LiMo3Se6 (P-3m1)

The starting structure is that of LiTi3Se6 (P-3m1), with Ti replaced by Mo.

The geometry is from PBE+D3(BJ) (VASP, 520 eV cutoff) under symmetry constraints.

Computing times, on virtual CPUs of a shared server
Method | k-points | One run
PBE+D3(BJ) (VASP) | 11×11×2 | 4.3 min on 1 CPU
r2SCAN+rVV10 (VASP) | 11×11×2 | 24 min on 2 CPUs
One run is the wall time to compute the 10-atom cell from scratch, at fixed geometry with those k-points, plus any analysis of its bands, orbitals and charges, which differs between methods.

A machine-learned potential finds that this structure, once disturbed, distorts and gains at least 114 meV per atom. The density of states is a broadened average over interpolated bands, and can be 20% or more from the value at the Fermi level itself.

Formation energy (eV/atom): PBE+D3(BJ) gives −0.520
Volume per atom (Å³): PBE+D3(BJ) gives 18.34
Density of states at E_F (states/eV per atom): PBE+D3(BJ) gives 0.54

It has no band gap in PBE+D3(BJ), and the states at the Fermi level are mainly Mo d and Se p.

The crystal is trigonal (P-3m1). Its primitive cell in JSON:
{"lattice_angstrom": [[3.2836, 0.0, 0.0], [-1.6418, 2.8437, 0.0], [0.0, 0.0, 19.6359]], "species": ["Li", "Se", "Se", "Se", "Se", "Se", "Se", "Mo", "Mo", "Mo"], "fractional": [[0.0, 0.0, 0.5], [0.3333, 0.6667, 0.4103], [0.6667, 0.3333, 0.5897], [0.3333, 0.6667, 0.7653], [0.6667, 0.3333, 0.2347], [0.3333, 0.6667, 0.0867], [0.6667, 0.3333, 0.9133], [0.0, 0.0, 0.0], [0.0, 0.0, 0.321], [0.0, 0.0, 0.679]]}